Relaxed structures: ScGaO3

Films of ScGaO3 with (001) faces were cut to different thicknesses. Each has the bulk's composition, and bare surfaces. Indices refer to the conventional cell of the ordered crystal (C2/c). The in-plane lattice was held at the bulk's, and all atoms relaxed.

The (001) surface of ScGaO3 (C2/c), 5.3 Å film, relaxed in HSE06:
20
Lattice="6.668 0.0073 0 -0.4669 6.6516 0 0 0 17.1202" pbc="T T F"
O 5.468 4.309 6.511
O 1.289 0.009 6.625
O 3.33 2.119 6.661
Sc 1.547 2.033 7.265
Ga 4.796 2.888 7.348
Sc 5.624 6.03 7.277
Ga 2.015 5.597 7.391
O 6.112 1.593 7.824
O 1.335 4.021 7.953
O 3.643 5.989 7.961
O 1.87 1.312 9.16
O 4.177 3.279 9.167
O 6.068 5.715 9.297
Ga 3.497 1.703 9.729
Sc 6.556 1.278 9.843
Ga 0.716 4.413 9.772
Sc 3.965 5.268 9.855
O 4.69 0.64 10.496
O 2.182 5.181 10.46
O 0.044 2.992 10.61

The (001) surface of ScGaO3 (C2/c), 5.3 Å film, relaxed in PBEsol:
20
Lattice="6.6529 -0.0001 0 -0.4732 6.6361 0 0 0 17.1202" pbc="T T F"
O 5.429 4.302 6.51
O 1.263 0.03 6.595
O 3.336 2.055 6.689
Sc 1.538 2.04 7.258
Sc 5.596 6.021 7.279
Ga 4.781 2.882 7.371
Ga 1.984 5.651 7.439
O 6.102 1.589 7.849
O 1.336 4.021 7.93
O 3.63 6.019 7.995
O 1.862 1.258 9.125
O 4.155 3.256 9.19
O 6.043 5.687 9.271
Ga 3.508 1.626 9.682
Ga 0.711 4.395 9.75
Sc 6.549 1.256 9.842
Sc 3.954 5.237 9.863
O 2.156 5.222 10.431
O 4.702 0.61 10.526
O 0.062 2.975 10.61

The (001) surface of ScGaO3 (C2/c), 5.3 Å film, relaxed in r2SCAN:
20
Lattice="6.6661 0.0032 0 -0.4708 6.6495 0 0 0 17.1202" pbc="T T F"
O 5.462 4.301 6.515
O 1.282 0.013 6.608
O 3.34 2.096 6.662
Sc 1.545 2.039 7.253
Sc 5.61 6.031 7.273
Ga 4.794 2.883 7.361
Ga 2.003 5.619 7.404
O 6.109 1.593 7.835
O 1.341 4.023 7.949
O 3.632 6.005 7.977
O 1.874 1.29 9.143
O 4.165 3.271 9.171
O 6.064 5.705 9.285
Ga 3.503 1.676 9.716
Sc 6.562 1.267 9.847
Ga 0.712 4.412 9.759
Sc 3.961 5.256 9.867
O 4.695 0.632 10.512
O 2.166 5.199 10.458
O 0.044 2.994 10.606

The (001) surface of ScGaO3 (C2/c), 7.9 Å film, relaxed in HSE06:
30
Lattice="6.668 0.0073 0 -0.4669 6.6516 0 0 0 19.7678" pbc="T T F"
O 1.254 0.007 6.589
O 3.319 2.172 6.622
O 5.511 4.26 6.596
Sc 5.543 6.044 7.2
Sc 1.563 2.019 7.287
Ga 1.997 5.617 7.338
Ga 4.778 2.843 7.432
O 6.125 1.571 7.868
O 3.612 5.974 7.933
O 1.39 4.039 8.013
O 1.926 1.3 9.141
O 4.161 3.315 9.217
O 5.992 5.693 9.214
Ga 0.627 4.438 9.68
Sc 0.022 1.06 9.884
Sc 3.93 5.256 9.884
Ga 3.349 1.904 10.087
O 4.686 0.692 10.554
O 0.126 2.976 10.627
O 1.977 5.349 10.551
O 2.897 2.636 11.754
O 4.669 4.99 11.835
O 0.565 0.532 11.9
Ga 1.462 5.931 12.336
Ga 4.428 3.354 12.43
Sc 0.869 2.665 12.481
Sc 5.067 0.27 12.568
O 0.897 4.427 13.146
O 3.291 0.111 13.172
O 5.552 2.221 13.178

The (001) surface of ScGaO3 (C2/c), 7.9 Å film, relaxed in PBEsol:
30
Lattice="6.6529 -0.0001 0 -0.4732 6.6361 0 0 0 19.7678" pbc="T T F"
O 1.231 0.027 6.575
O 3.309 2.134 6.631
O 5.501 4.243 6.602
Sc 5.516 6.028 7.203
Sc 1.546 2.029 7.286
Ga 4.763 2.826 7.443
Ga 1.967 5.653 7.378
O 6.111 1.56 7.888
O 1.387 4.032 8.016
O 3.6 5.983 7.951
O 1.916 1.275 9.126
O 4.153 3.306 9.225
O 5.964 5.673 9.205
Ga 0.609 4.42 9.683
Sc 0.015 1.051 9.884
Sc 3.911 5.235 9.884
Ga 3.333 1.884 10.085
O 1.97 5.338 10.543
O 4.675 0.678 10.563
O 0.103 2.963 10.642
O 2.891 2.632 11.752
O 4.68 4.978 11.816
O 0.563 0.532 11.879
Ga 1.448 5.913 12.325
Ga 4.466 3.325 12.39
Sc 0.882 2.647 12.482
Sc 5.062 0.256 12.565
O 0.861 4.414 13.137
O 3.282 0.114 13.165
O 5.56 2.191 13.193

The (001) surface of ScGaO3 (C2/c), 7.9 Å film, relaxed in r2SCAN:
30
Lattice="6.6661 0.0032 0 -0.4708 6.6495 0 0 0 19.7678" pbc="T T F"
O 1.248 0.011 6.579
O 3.325 2.158 6.622
O 5.517 4.248 6.601
Sc 5.531 6.042 7.192
Sc 1.558 2.027 7.279
Ga 4.778 2.835 7.44
Ga 1.982 5.631 7.353
O 6.12 1.568 7.876
O 3.603 5.983 7.936
O 1.393 4.039 8.022
O 1.928 1.288 9.133
O 4.16 3.309 9.217
O 5.985 5.685 9.209
Ga 0.618 4.435 9.683
Sc 0.02 1.058 9.884
Sc 3.923 5.249 9.884
Ga 3.346 1.894 10.085
O 4.682 0.687 10.559
O 0.114 2.978 10.635
O 1.971 5.348 10.551
O 2.895 2.639 11.746
O 4.678 4.982 11.831
O 0.566 0.53 11.892
Ga 1.454 5.93 12.327
Ga 4.442 3.34 12.415
Sc 0.878 2.661 12.489
Sc 5.07 0.26 12.576
O 0.882 4.432 13.146
O 3.282 0.119 13.167
O 5.555 2.212 13.189

The (001) surface of ScGaO3 (C2/c), 10.6 Å film, relaxed in HSE06:
40
Lattice="6.668 0.0073 0 -0.4669 6.6516 0 0 0 22.4153" pbc="T T F"
O 1.276 0.036 6.595
O 3.34 2.195 6.592
O 5.527 4.289 6.6
Sc 5.562 6.072 7.193
Sc 1.604 2.042 7.303
Ga 2.024 5.647 7.333
Ga 4.782 2.87 7.424
O 6.145 1.61 7.845
O 3.636 5.996 7.934
O 1.418 4.072 8.018
O 1.95 1.334 9.164
O 4.165 3.319 9.21
O 6.013 5.733 9.212
Ga 0.629 4.461 9.667
Sc -0.006 1.15 9.837
Sc 3.975 5.256 9.89
Ga 3.371 1.938 10.153
O 4.699 0.694 10.575
O 0.144 3.014 10.626
O 1.987 5.329 10.6
O 0.591 0.597 11.841
O 2.836 2.613 11.816
O 4.679 4.929 11.789
Ga 1.452 6.004 12.263
Sc 0.848 2.686 12.525
Sc 5.296 0.141 12.578
Ga 4.194 3.481 12.748
O 5.478 2.217 13.204
O 0.658 4.623 13.205
O 2.873 6.608 13.251
O 3.405 3.87 14.398
O 1.187 1.946 14.482
O 5.346 6.34 14.571
Ga 0.041 5.072 14.992
Ga 2.799 2.296 15.082
Sc 3.219 5.9 15.112
Sc 5.929 1.878 15.222
O 4.014 1.254 15.82
O 5.964 3.661 15.815
O 1.483 5.747 15.823

The (001) surface of ScGaO3 (C2/c), 10.6 Å film, relaxed in PBEsol:
40
Lattice="6.6529 -0.0001 0 -0.4732 6.6361 0 0 0 22.4153" pbc="T T F"
O 1.253 0.066 6.579
O 3.329 2.155 6.601
O 5.515 4.276 6.61
Sc 5.538 6.061 7.199
Sc 1.586 2.062 7.306
Ga 4.762 2.858 7.435
Ga 1.997 5.698 7.373
O 6.13 1.605 7.861
O 1.421 4.078 8.021
O 3.627 6.013 7.957
O 1.938 1.31 9.149
O 4.151 3.314 9.219
O 5.986 5.72 9.209
Ga 0.618 4.454 9.671
Sc -0.018 1.151 9.836
Sc 3.957 5.24 9.892
Ga 3.357 1.917 10.15
O 4.689 0.681 10.585
O 0.128 3.006 10.632
O 1.986 5.326 10.6
O 0.588 0.601 11.83
O 2.818 2.592 11.815
O 4.676 4.912 11.784
Ga 1.446 6 12.266
Sc 0.847 2.677 12.523
Sc 5.294 0.131 12.579
Ga 4.185 3.463 12.744
O 5.47 2.198 13.206
O 0.653 4.604 13.196
O 2.865 6.608 13.267
O 3.383 3.84 14.395
O 1.176 1.905 14.459
O 5.326 6.313 14.554
Ga 2.806 2.22 15.042
Ga 0.042 5.06 14.98
Sc 3.218 5.856 15.11
Sc 5.918 1.857 15.217
O 4.024 1.216 15.836
O 5.941 3.642 15.805
O 1.474 5.763 15.814

The (001) surface of ScGaO3 (C2/c), 10.6 Å film, relaxed in r2SCAN:
40
Lattice="6.6661 0.0032 0 -0.4708 6.6495 0 0 0 22.4153" pbc="T T F"
O 1.27 0.045 6.583
O 3.345 2.181 6.591
O 5.533 4.279 6.606
Sc 5.551 6.072 7.184
Sc 1.599 2.054 7.296
Ga 2.01 5.667 7.347
Ga 4.779 2.865 7.432
O 6.139 1.609 7.849
O 3.628 6.008 7.938
O 1.423 4.077 8.026
O 1.951 1.322 9.155
O 4.161 3.315 9.211
O 6.006 5.728 9.207
Ga 0.622 4.464 9.67
Sc -0.011 1.151 9.834
Sc 3.966 5.25 9.89
Ga 3.368 1.929 10.149
O 4.694 0.69 10.578
O 0.133 3.017 10.626
O 1.984 5.329 10.605
O 0.594 0.597 11.838
O 2.833 2.607 11.81
O 4.684 4.92 11.789
Ga 1.449 6.008 12.266
Sc 0.85 2.686 12.525
Sc 5.298 0.136 12.581
Ga 4.195 3.472 12.745
O 5.477 2.212 13.208
O 0.655 4.622 13.205
O 2.866 6.614 13.26
O 3.394 3.86 14.389
O 1.189 1.928 14.477
O 5.344 6.331 14.567
Ga 0.038 5.072 14.984
Ga 2.807 2.27 15.068
Sc 3.218 5.882 15.119
Sc 5.932 1.867 15.231
O 4.017 1.242 15.832
O 5.95 3.661 15.81
O 1.472 5.755 15.824
